Relaxed structures: Rb2PdF3Cl

Shear strain was applied to Rb2PdF3Cl between [001] and [010]. The strain is the decrease of the right angle between them, in hundredths of a radian. Indices refer to the conventional cell of the ordered crystal (Amm2). Only the atoms relaxed in the strained cells.

Rb2PdF3Cl (Amm2), +2.25% shear strain between [001] and [010], relaxed in HSE06:
{"group": "Pm", "cell": {"a": 6.498, "b": 3.867, "c": 6.644, "beta": 99.28}, "sites": [["Cl", "1b", 0.4593, 0.5, 0.4624], ["F", "1b", 0.5357, 0.5, 0.9285], ["F", "1b", 0.9304, 0.5, 0.5384], ["F", "1b", 0.9636, 0.5, 0.9612], ["Pd", "1b", 0.7273, 0.5, 0.7278], ["Rb", "1a", 0.2184, 0, 0.7791], ["Rb", "1a", 0.7818, 0, 0.2192]]}

Rb2PdF3Cl (Amm2), +2.25% shear strain between [001] and [010], relaxed in PBEsol:
{"group": "Pm", "cell": {"a": 6.37, "b": 3.799, "c": 6.513, "beta": 98.95}, "sites": [["Cl", "1b", 0.4577, 0.5, 0.4606], ["F", "1b", 0.532, 0.5, 0.9341], ["F", "1b", 0.9353, 0.5, 0.5341], ["F", "1b", 0.968, 0.5, 0.9657], ["Pd", "1b", 0.7277, 0.5, 0.7282], ["Rb", "1a", 0.2173, 0, 0.7761], ["Rb", "1a", 0.7785, 0, 0.2178]]}

Rb2PdF3Cl (Amm2), +2.25% shear strain between [001] and [010], relaxed in r2SCAN:
{"group": "Pm", "cell": {"a": 6.404, "b": 3.805, "c": 6.547, "beta": 100.26}, "sites": [["Cl", "1b", 0.451, 0.5, 0.4544], ["F", "1b", 0.5347, 0.5, 0.9323], ["F", "1b", 0.9329, 0.5, 0.5364], ["F", "1b", 0.9698, 0.5, 0.9672], ["Pd", "1b", 0.7266, 0.5, 0.7272], ["Rb", "1a", 0.2176, 0, 0.7809], ["Rb", "1a", 0.784, 0, 0.2183]]}

Rb2PdF3Cl (Amm2), +4.5% shear strain between [001] and [010], relaxed in HSE06:
{"group": "Pm", "cell": {"a": 6.425, "b": 3.867, "c": 6.717, "beta": 99.29}, "sites": [["Cl", "1b", 0.4576, 0.5, 0.4636], ["F", "1b", 0.5344, 0.5, 0.9275], ["F", "1b", 0.9314, 0.5, 0.5397], ["F", "1b", 0.9649, 0.5, 0.9601], ["Pd", "1b", 0.7271, 0.5, 0.728], ["Rb", "1a", 0.2183, 0, 0.778], ["Rb", "1a", 0.783, 0, 0.2197]]}

Rb2PdF3Cl (Amm2), +4.5% shear strain between [001] and [010], relaxed in PBEsol:
{"group": "Pm", "cell": {"a": 6.299, "b": 3.799, "c": 6.585, "beta": 98.96}, "sites": [["Cl", "1b", 0.4562, 0.5, 0.4619], ["F", "1b", 0.531, 0.5, 0.9334], ["F", "1b", 0.936, 0.5, 0.5351], ["F", "1b", 0.9692, 0.5, 0.9646], ["Pd", "1b", 0.7275, 0.5, 0.7284], ["Rb", "1a", 0.2171, 0, 0.7752], ["Rb", "1a", 0.7797, 0, 0.218]]}

Rb2PdF3Cl (Amm2), +4.5% shear strain between [001] and [010], relaxed in r2SCAN:
{"group": "Pm", "cell": {"a": 6.332, "b": 3.805, "c": 6.619, "beta": 100.27}, "sites": [["Cl", "1b", 0.4492, 0.5, 0.4559], ["F", "1b", 0.5338, 0.5, 0.9319], ["F", "1b", 0.9332, 0.5, 0.5372], ["F", "1b", 0.9712, 0.5, 0.9659], ["Pd", "1b", 0.7262, 0.5, 0.7275], ["Rb", "1a", 0.2173, 0, 0.7794], ["Rb", "1a", 0.7857, 0, 0.2187]]}

Rb2PdF3Cl (Amm2), +6.75% shear strain between [001] and [010], relaxed in HSE06:
{"group": "Pm", "cell": {"a": 6.352, "b": 3.867, "c": 6.79, "beta": 99.3}, "sites": [["Cl", "1b", 0.4559, 0.5, 0.4649], ["F", "1b", 0.5331, 0.5, 0.9266], ["F", "1b", 0.9323, 0.5, 0.541], ["F", "1b", 0.9661, 0.5, 0.9589], ["Pd", "1b", 0.7268, 0.5, 0.7282], ["Rb", "1a", 0.2179, 0, 0.7768], ["Rb", "1a", 0.7845, 0, 0.2201]]}

Rb2PdF3Cl (Amm2), +6.75% shear strain between [001] and [010], relaxed in PBEsol:
{"group": "Pm", "cell": {"a": 6.227, "b": 3.799, "c": 6.657, "beta": 98.97}, "sites": [["Cl", "1b", 0.4547, 0.5, 0.4632], ["F", "1b", 0.53, 0.5, 0.9328], ["F", "1b", 0.9366, 0.5, 0.5361], ["F", "1b", 0.9704, 0.5, 0.9635], ["Pd", "1b", 0.7271, 0.5, 0.7287], ["Rb", "1a", 0.2168, 0, 0.774], ["Rb", "1a", 0.7811, 0, 0.2183]]}

Rb2PdF3Cl (Amm2), +6.75% shear strain between [001] and [010], relaxed in r2SCAN:
{"group": "Pm", "cell": {"a": 6.26, "b": 3.805, "c": 6.691, "beta": 100.28}, "sites": [["Cl", "1b", 0.4473, 0.5, 0.4574], ["F", "1b", 0.533, 0.5, 0.9316], ["F", "1b", 0.9335, 0.5, 0.5381], ["F", "1b", 0.9725, 0.5, 0.9646], ["Pd", "1b", 0.7258, 0.5, 0.7278], ["Rb", "1a", 0.217, 0, 0.7781], ["Rb", "1a", 0.7874, 0, 0.219]]}
